Relaxed structures: Ba6In5N

Biaxial strain was applied to Ba6In5N in the (11-20) plane. Positive strain is tensile. The atoms and the rest of the lattice relaxed, so that the only stress is the imposed one.

Ba6In5N (R-3c), relaxed in PBE (VASP):
{"group": "R-3c", "cell": {"a": 8.28, "c": 44.672}, "sites": [["Ba", "36f", 0.0181, 0.4486, 0.7015], ["In", "12c", 0, 0, 0.1932], ["In", "18e", 0, 0.2172, 0.25], ["N", "6b", 0, 0, 0]]}

Ba6In5N (R-3c), -1.2% biaxial strain in the (11-20) plane, relaxed in PBE (VASP):
{"group": "C2/c", "cell": {"a": 14.168, "b": 8.373, "c": 15.452, "beta": 107.8}, "sites": [["Ba", "8f", 0.0576, 0.1892, 0.3939], ["Ba", "8f", 0.1743, 0.4565, 0.6037], ["Ba", "8f", 0.2354, 0.0159, 0.1046], ["In", "4e", 0, 0.4652, 0.75], ["In", "8f", 0.0575, 0.2465, 0.9214], ["In", "8f", 0.11, 0.1441, 0.7506], ["N", "4d", 0.25, 0.25, 0.5]]}

Ba6In5N (R-3c), -2.4% biaxial strain in the (11-20) plane, relaxed in PBE (VASP):
{"group": "C2/c", "cell": {"a": 13.996, "b": 8.473, "c": 15.264, "beta": 107.8}, "sites": [["Ba", "8f", 0.0579, 0.1882, 0.392], ["Ba", "8f", 0.1726, 0.4573, 0.6027], ["Ba", "8f", 0.2346, 0.0149, 0.1047], ["In", "4e", 0, 0.4639, 0.75], ["In", "8f", 0.0582, 0.2433, 0.9226], ["In", "8f", 0.1117, 0.1476, 0.7512], ["N", "4d", 0.25, 0.25, 0.5]]}

Ba6In5N (R-3c), -3.6% biaxial strain in the (11-20) plane, relaxed in PBE (VASP):
{"group": "C2/c", "cell": {"a": 13.824, "b": 8.572, "c": 15.076, "beta": 107.8}, "sites": [["Ba", "8f", 0.0583, 0.1876, 0.3903], ["Ba", "8f", 0.1712, 0.4578, 0.6017], ["Ba", "8f", 0.2339, 0.014, 0.1048], ["In", "4e", 0, 0.4622, 0.75], ["In", "8f", 0.0587, 0.2402, 0.9238], ["In", "8f", 0.1134, 0.1508, 0.7519], ["N", "4d", 0.25, 0.25, 0.5]]}

Ba6In5N (R-3c), -3.6% biaxial strain in the (11-20) plane, other dimensions held, relaxed in PBE (VASP):
{"group": "C2/c", "cell": {"a": 13.824, "b": 8.279, "c": 15.076, "beta": 107.8}, "sites": [["Ba", "8f", 0.0562, 0.1885, 0.3921], ["Ba", "8f", 0.1732, 0.4596, 0.603], ["Ba", "8f", 0.2341, 0.0167, 0.1047], ["In", "4e", 0, 0.4667, 0.75], ["In", "8f", 0.058, 0.245, 0.9228], ["In", "8f", 0.1118, 0.1466, 0.7509], ["N", "4d", 0.25, 0.25, 0.5]]}
